Crystal record: In5Al2As4Sb3 (R3m)

The starting structure is that of InAs (F-43m), with 2/7 of the In replaced by Al and 3/7 of the As replaced by Sb in one ordered arrangement.

r2SCAN: meta-GGA DFT (our DFT code), gave the structure
PBEsol: plane-wave DFT (our DFT code), relaxed for itself
SevenNet-l3i5: machine-learned potential, relaxed for itself
MGGAC: meta-GGA DFT (VASP), at the r2SCAN geometry

Computing times, on virtual CPUs of a shared AMD EPYC server
Method | k-points | One run
r2SCAN (our DFT code) | 9×9×9 | 3.5 min on 4 CPUs
r2SCAN (VASP) | 9×9×9 | not given
PBEsol (our DFT code) | 9×9×9 | 2.4 min on 4 CPUs
MGGAC (VASP) | 9×9×9 | not given
r2SCAN+D3(BJ) (our DFT code) | 9×9×9 | 2.6 min on 2 CPUs
HISS+SOC (our DFT code) | 5×5×5 | 6.5 min on 16 CPUs
SevenNet-l3i5 | n/a | under 1 s on 1 CPU
One run is the wall time to compute the 14-atom cell from scratch, at fixed geometry with those k-points, plus any analysis of its bands, orbitals and charges, which differs between methods.

Spin-orbit coupling is left out of the properties listed below, though the crystal holds Sb. MGGAC is a meta-GGA whose exchange comes from a model hole and depends on the kinetic energy density alone.

The crystal is trigonal (R3m). Its primitive cell in extended XYZ format, in Å:
14
Lattice="-4.3723 0 0 2.1861 -3.7865 0 2.1861 1.2622 25.0522" pbc="T T T"
Al 0 -2.524 17.209
Al -2.186 -1.262 9.743
As 0 -2.524 24.909
As 0 0 21.407
As 2.186 -1.262 17.88
As -2.186 -1.262 7.286
In 0 0 24.053
In 2.186 -1.262 20.545
In 0 0 13.442
In 0 -2.524 6.42
In 0 0 2.49
Sb 0 -2.524 14.549
Sb 0 0 10.623
Sb 0 -2.524 3.597

Property | Method and value
Band gap (eV) | r2SCAN gives 0.00, PBEsol gives 0.00, MGGAC gives 0.64
Formation energy (eV/atom) | r2SCAN gives −0.323, PBEsol gives −0.147, SevenNet-l3i5 gives −0.199
Volume per atom (Å³) | r2SCAN gives 29.63, PBEsol gives 29.28, SevenNet-l3i5 gives 30.70
Bulk modulus (GPa) | SevenNet-l3i5 gives 46

It has no band gap in r2SCAN.

At 0 K, SevenNet-l3i5 finds no imaginary vibration in a supercell of 56 atoms.